Relaxed structures: PdAuSn8

In PdAuSn8, one Sn atom in 24 (site 1 of 2) was replaced by In or Bi. All runs used one cell of 30 atoms, in which the atoms and the lattice relaxed.

In substituting for Sn (site 1 of 2) in PdAuSn8 (C2), 1 in 24, relaxed in PBEsol:
30
Lattice="-6.4884 0.0158 6.4361 3.2815 -5.7615 6.459 3.2585 5.7549 6.4644" pbc="T T T"
Sn 1.039 -1.582 2.106
Sn -1.025 -1.57 4.338
Sn 1.071 1.386 4.346
Sn 2.163 -1.54 5.433
Sn -2.124 1.361 5.415
Pd 0.01 -0.09 6.46
Sn -2.135 -1.553 7.475
Sn -4.35 1.376 7.481
Sn 2.155 1.368 7.505
Sn 1.118 4.214 7.499
Sn 2.26 -4.361 8.574
Sn 1.051 -1.578 8.575
Sn -1.015 1.392 8.579
Au -3.229 -0.098 9.66
Au 3.27 -0.093 9.694
Au 0.019 5.672 9.686
Sn -2.173 -4.349 10.775
Sn -1.018 -1.545 10.797
Sn 1.052 1.4 10.799
Sn 2.18 -1.555 11.872
In -2.116 1.377 11.853
Sn 4.403 1.367 11.87
Sn -1.102 4.201 11.854
Pd 0.059 -0.098 12.911
Pd -3.231 5.684 12.897
Sn -2.1 -1.529 13.941
Sn 2.186 1.363 13.952
Sn 1.085 -1.576 15.027
Sn -0.998 1.402 14.999
Sn -0.993 -1.56 17.246

Bi substituting for Sn (site 1 of 2) in PdAuSn8 (C2), 1 in 24, relaxed in PBEsol:
30
Lattice="-6.5469 0.0374 6.4805 3.2645 -5.7181 6.4381 3.2627 5.7898 6.5037" pbc="T T T"
Sn 0.999 -1.577 2.127
Sn 1.022 1.39 4.336
Sn -1.047 -1.558 4.356
Sn 2.158 -1.523 5.445
Sn -2.145 1.396 5.426
Pd 0 -0.076 6.469
Pd 3.259 5.709 6.501
Sn -2.13 -1.535 7.536
Sn -4.387 1.401 7.509
Sn 1.1 4.266 7.541
Sn 2.095 1.406 7.558
Sn 2.231 -4.309 8.548
Sn 1.033 -1.533 8.614
Sn -1.066 1.43 8.576
Au -3.315 -0.1 9.677
Au 3.273 -0.051 9.704
Au -0.009 5.733 9.735
Sn -2.259 -4.293 10.778
Sn -1.048 -1.524 10.833
Sn 1.032 1.441 10.809
Sn 2.152 -1.479 11.906
Sn 4.373 1.434 11.886
Bi -2.179 1.515 11.897
Sn -1.071 4.393 11.992
Pd 0.007 -0.041 12.954
Sn -2.16 -1.48 13.999
Sn 2.149 1.416 13.961
Sn 1.021 -1.484 15.098
Sn -1.053 1.471 15.062
Sn -1.055 -1.488 17.311
